Relaxed structures: Ca4Cd

In Ca4Cd, a fraction x of the Ca atoms was replaced by Ba. Every composition used one cell of 10 atoms with 8 of these sites, and the atoms and the lattice relaxed.

Ca4Cd (P-1), relaxed in r2SCAN:
{"group": "P-1", "cell": {"a": 3.847, "b": 7.199, "c": 7.201, "alpha": 85.86, "beta": 74.59, "gamma": 74.58}, "sites": [["Ca", "2i", 0.2358, 0.3361, 0.1926], ["Ca", "2i", 0.4282, 0.8073, 0.3362], ["Cd", "1a", 0, 0, 0]]}

Ca4Cd (P-1), relaxed in PBEsol:
{"group": "P-1", "cell": {"a": 3.79, "b": 7.071, "c": 7.072, "alpha": 85.86, "beta": 74.51, "gamma": 74.49}, "sites": [["Ca", "2i", 0.2347, 0.3384, 0.1926], ["Ca", "2i", 0.427, 0.8074, 0.3384], ["Cd", "1a", 0, 0, 0]]}

Ca4Cd (P-1), relaxed in r2SCAN+D3(BJ):
{"group": "P-1", "cell": {"a": 3.817, "b": 7.138, "c": 7.138, "alpha": 85.86, "beta": 74.54, "gamma": 74.55}, "sites": [["Ca", "2i", 0.2352, 0.1933, 0.3366], ["Ca", "2i", 0.4282, 0.3368, 0.8066], ["Cd", "1a", 0, 0, 0]]}

Ba3Ca5Cd2 (P1), relaxed in PBEsol:
10
Lattice="-0.2624 -1.9988 -7.2346 -6.9214 1.9761 -0.169 0.0178 7.9669 0.0086" pbc="T T T"
Cd -7.034 4.022 -7.346
Ca -4.923 1.931 -6.075
Ca -4.885 6.013 -6.055
Ca -1.587 3.953 -4.86
Ba -1.664 0.005 -4.749
Ba -5.531 3.948 -2.683
Ca -5.605 7.972 -2.595
Ba -2.378 5.944 -1.36
Ca -2.239 2.006 -1.237
Cd -6.895 9.886 -0.18

Ba3Ca5Cd2 (P1), relaxed in r2SCAN+D3(BJ):
10
Lattice="-0.2864 -2.0268 -7.376 -7.0439 1.9917 -0.1875 0.0158 8.0227 0.0243" pbc="T T T"
Cd -7.164 4.042 -7.489
Ca -5.066 1.93 -6.186
Ca -5.028 6.045 -6.176
Ca -1.645 3.958 -4.977
Ba -1.741 -0.01 -4.862
Ba -5.6 3.979 -2.724
Ca -5.705 8.033 -2.626
Ba -2.402 5.988 -1.384
Ca -2.236 2.022 -1.253
Cd -7.022 9.953 -0.193

Ba3Ca5Cd2 (P1), relaxed in HISS:
10
Lattice="-0.3002 -2.0692 -7.5868 -7.2039 2.0192 -0.1961 0.0349 8.1997 0.0217" pbc="T T T"
Cd -7.335 4.077 -7.689
Ca -5.14 1.969 -6.361
Ca -5.153 6.167 -6.37
Ca -1.692 4.048 -5.085
Ba -1.77 -0.023 -5.012
Ba -5.757 4.067 -2.822
Ca -5.792 8.198 -2.728
Ba -2.405 6.113 -1.382
Ca -2.33 2.049 -1.31
Cd -7.193 2.002 -0.254

Ba5Ca3Cd2 (P1), relaxed in PBEsol:
10
Lattice="0.0758 -2.0515 -7.1653 -7.3485 2.0339 0.1714 0.0141 8.1818 0.0063" pbc="T T T"
Ba -4.824 2.016 -5.59
Ba -4.753 6.157 -5.648
Ba -1.285 0.029 -4.752
Ca -1.168 4.08 -4.804
Ba -5.939 4.044 -2.169
Ca -6.023 8.176 -2.146
Ba -2.507 6.1 -1.441
Ca -2.389 2.047 -1.341
Cd -0.124 8.097 -0.05
Cd 0 4.182 0

Ba5Ca3Cd2 (P1), relaxed in r2SCAN+D3(BJ):
10
Lattice="0.0274 -2.0712 -7.3382 -7.4807 2.0571 0.1235 0.0105 8.2604 0.0066" pbc="T T T"
Ba -4.922 6.221 -5.835
Ba -5.006 2.035 -5.741
Ca -1.223 4.113 -4.952
Ba -1.4 0.037 -4.9
Ba -6.012 4.084 -2.234
Ca -6.13 8.257 -2.208
Ba -2.513 6.158 -1.505
Ca -2.394 2.072 -1.387
Cd -0.152 8.183 -0.059
Cd -0.004 4.215 -0.002

Ba5Ca3Cd2 (P1), relaxed in HISS:
10
Lattice="0.0767 -2.1277 -7.5172 -7.7115 2.077 0.1861 0.0368 8.4344 0.0213" pbc="T T T"
Cd -7.605 4.251 -7.296
Ba -5.025 6.322 -5.914
Ba -5.058 2.059 -5.807
Ba -1.352 0.013 -5.043
Ca -1.212 4.202 -5.049
Ba -6.248 4.163 -2.21
Ca -6.283 8.4 -2.217
Ba -2.552 6.277 -1.513
Ca -2.521 2.083 -1.433
Cd -0.114 8.365 -0.057

Ba5Ca3Cd2 (P1), relaxed in HSE06:
10
Lattice="0.0913 -2.1205 -7.4758 -7.679 2.0716 0.2 0.0364 8.4114 0.0196" pbc="T T T"
Cd -7.56 4.248 -7.246
Ba -4.984 6.306 -5.869
Ba -5.019 2.057 -5.76
Ba -1.33 0.017 -5.011
Ca -1.191 4.192 -5.023
Ba -6.222 4.15 -2.184
Ca -6.26 8.379 -2.195
Ba -2.546 6.259 -1.507
Ca -2.511 2.077 -1.421
Cd -0.114 8.333 -0.056

Ba7CaCd2 (P1), relaxed in PBEsol:
10
Lattice="0.1648 -2.0997 -7.3474 -7.6084 2.0925 0.2599 0.0023 8.3778 0.0058" pbc="T T T"
Cd 0.123 6.183 -7.287
Cd 0.148 2.182 -7.242
Ba -4.923 2.119 -5.717
Ba -4.869 6.257 -5.708
Ca -1.165 4.174 -5
Ba -1.26 0.001 -4.95
Ba -6.232 8.354 -2.151
Ba -6.274 4.205 -2.119
Ba -2.482 2.127 -1.42
Ba -2.498 6.248 -1.42

Ba7CaCd2 (P1), relaxed in r2SCAN+D3(BJ):
10
Lattice="0.2074 -2.1236 -7.5397 -7.8076 2.1184 0.3058 0.0022 8.4813 0.0036" pbc="T T T"
Cd 0.157 6.268 -7.476
Cd 0.189 2.204 -7.422
Ba -5.061 2.148 -5.813
Ba -5.008 6.332 -5.782
Ca -1.157 4.228 -5.184
Ba -1.302 0.003 -5.141
Ba -6.418 4.256 -2.088
Ba -6.374 8.459 -2.101
Ba -2.492 2.158 -1.51
Ba -2.508 6.324 -1.478

Ba7CaCd2 (P1), relaxed in HISS:
10
Lattice="0.2312 -2.1724 -7.6911 -7.9961 2.1648 0.3321 0.0047 8.676 0.0038" pbc="T T T"
Cd 0.221 2.235 -7.584
Cd 0.192 6.431 -7.646
Ba -5.139 2.193 -5.906
Ba -5.115 6.472 -5.86
Ca -1.169 4.324 -5.269
Ba -1.29 -0.002 -5.249
Ba -6.584 4.354 -2.116
Ba -6.532 8.652 -2.122
Ba -2.576 2.207 -1.554
Ba -2.58 6.477 -1.492

Ba4Cd (P-1), relaxed in r2SCAN:
{"group": "P-1", "cell": {"a": 4.342, "b": 8.163, "c": 8.165, "alpha": 85.99, "beta": 74.59, "gamma": 74.6}, "sites": [["Ba", "2i", 0.2477, 0.1894, 0.3157], ["Ba", "2i", 0.4368, 0.3155, 0.8109], ["Cd", "1a", 0, 0, 0]]}

Ba4Cd (P-1), relaxed in PBEsol:
{"group": "P-1", "cell": {"a": 4.246, "b": 7.863, "c": 7.864, "alpha": 85.82, "beta": 74.34, "gamma": 74.34}, "sites": [["Ba", "2i", 0.2446, 0.185, 0.3255], ["Ba", "2i", 0.4299, 0.3256, 0.8149], ["Cd", "1a", 0, 0, 0]]}

Ba4Cd (P-1), relaxed in r2SCAN+D3(BJ):
{"group": "P-1", "cell": {"a": 4.3, "b": 8.077, "c": 8.078, "alpha": 85.95, "beta": 74.57, "gamma": 74.57}, "sites": [["Ba", "2i", 0.2466, 0.1905, 0.3167], ["Ba", "2i", 0.4369, 0.3168, 0.8095], ["Cd", "1a", 0, 0, 0]]}
